Cubic ScZrIr2 from first principles

This crystal was modelled from ScZrRu2 (Fm-3m) by replacing Ru by Ir.

How was it computed?
The geometry is from PBEsol (420 eV cutoff) under symmetry constraints. Values from the machine-learned potential SevenNet-l3i5 follow a separate relaxation.

Computing times, on virtual CPUs of a shared AMD EPYC server
Method | k-points | One run
PBEsol | 11×11×11 | 15 s on 1 CPU
r2SCAN | 11×11×11 | 23 s on 1 CPU
HSE06 | 9×9×9 | 24 s on 6 CPUs
SevenNet-l3i5 | n/a | under 1 s on 1 CPU
One run is the wall time to compute the 4-atom cell from scratch, at fixed geometry with those k-points, plus any analysis of its bands, orbitals and charges, which differs between methods.

A machine-learned potential finds that this structure, once disturbed, distorts and gains at least 15 meV per atom. The plasma energy is the unscreened one, from the bands' slopes on the Fermi surface, which was sampled on a fine grid of its own, and not on the k-mesh. It is not the plasmon's energy, which is shifted by transitions between bands. Among metals that have been measured, Drude fits to optical data mostly come within 10% of such values for simple and noble metals. They are up to about 40% lower for transition metals and their compounds, and lower still for strongly correlated ones. Spin-orbit coupling can matter with Ir: in tests on metals with 5d elements, it lowered the plasma energy by 5% typically and 17% at most. The product ρλ of resistivity and mean free path follows from the Fermi surface alone, which was sampled on a fine grid of its own, and not on the k-mesh. It assumes one mean free path λ for all electrons, and gives neither ρ nor λ by itself. The smaller it is, the less resistivity a thin film's or wire's surfaces add. As a guide to real films it is rough: among metals that have been measured, fits to resistivity against thickness match it for some, and are larger for most, at times tenfold. Spin-orbit coupling can matter with Ir: in tests on W and Pt, it raised ρλ by 10 to 25%.

Where are the atoms?
data_ScZrIr2
_symmetry_space_group_name_H-M 'Fm-3m'
_symmetry_Int_Tables_number 225
_cell_length_a 6.468
_cell_length_b 6.468
_cell_length_c 6.468
_cell_angle_alpha 90
_cell_angle_beta 90
_cell_angle_gamma 90
loop_
_atom_site_label
_atom_site_fract_x
_atom_site_fract_y
_atom_site_fract_z
Sc1 0 0 0
Zr1 0 0 0.5
Ir1 0.25 0.25 0.25

What is known of its stability?
At 0 K, PBEsol finds it unstable against strain.

What does the calculation predict?
Formation energy (eV/atom): PBEsol gives −0.887, SevenNet-l3i5 gives −0.946
Volume per atom (Å³): PBEsol gives 16.91, SevenNet-l3i5 gives 17.56
Drude plasma energy (mean over directions), in eV: PBEsol gives 5.97
Resistivity times mean free path, ρλ (mean over directions), in 10⁻¹⁶ Ω m²: PBEsol gives 7.91

It has no band gap in PBEsol, and the states at the Fermi level are mainly Ir d and Zr d. It has none in HSE06 either.